Crystal record: Ta4VW (Pmma)

This crystal was built from Ta2Mo (P4/mmm) by replacing Mo by V, then making a 1 + 1 superlattice of V and W (100) planes, then rearranging the W and V atoms into a pattern of space group Pmma.

We optimised the atoms and lattice with plane-wave r2SCAN in our DFT code, keeping the symmetry. We then ran the hybrid HSE06 (our DFT code) on the result. For comparison we relaxed it with PBEsol (VASP).

Computing times, on virtual CPUs of a shared AMD EPYC server
Method | k-points | One run
r2SCAN (our DFT code) | 10×5×3 | 72 s on 1 CPU
r2SCAN (VASP) | 10×5×3 | not given
PBEsol (VASP) | 10×5×3 | not given
LAK (VASP) | 10×5×3 | not given
HSE06 (our DFT code) | 10×5×3 | 1.9 min on 6 CPUs
One run is the wall time to compute the 12-atom cell from scratch, at fixed geometry with those k-points, plus any analysis of its bands, orbitals and charges, which differs between methods.

HSE06 tends to make a metal's bands too wide and its moments too large, so a GGA is often nearer to measurement. The density of states is a broadened average over interpolated bands, and can be 20% or more from the value at the Fermi level itself.

The crystal is orthorhombic (Pmma). Its primitive cell in JSON:
{"lattice_angstrom": [[-3.2285, 0.0, 0.0], [0.0, 0.0, -6.4626], [0.0, -9.7362, 0.0]], "species": ["W", "W", "V", "V", "Ta", "Ta", "Ta", "Ta", "Ta", "Ta", "Ta", "Ta"], "fractional": [[0.5, 0.75, 0.1632], [0.5, 0.25, 0.8381], [0.5, 0.25, 0.1686], [0.5, 0.75, 0.8327], [0.0, 0.0, 0.0007], [0.0, 0.5, 0.0007], [0.5, 0.75, 0.5024], [0.5, 0.25, 0.4989], [0.0, 0.001, 0.3227], [0.0, 0.499, 0.3227], [0.0, 0.999, 0.6786], [0.0, 0.501, 0.6786]]}

Formation energy (eV/atom): r2SCAN gives −0.019, PBEsol gives −0.014
Volume per atom (Å³): r2SCAN gives 16.93, PBEsol gives 16.59
Density of states within 0.4 eV of E_F (states/eV per atom): r2SCAN gives 1.18, HSE06 gives 0.97, PBEsol gives 1.21

It has no band gap in r2SCAN, and the states at the Fermi level are mainly Ta d and V d. It has none in HSE06 either.

At 0 K, the machine-learned potential PET-OMat-S finds no imaginary vibration in a supercell of 24 atoms.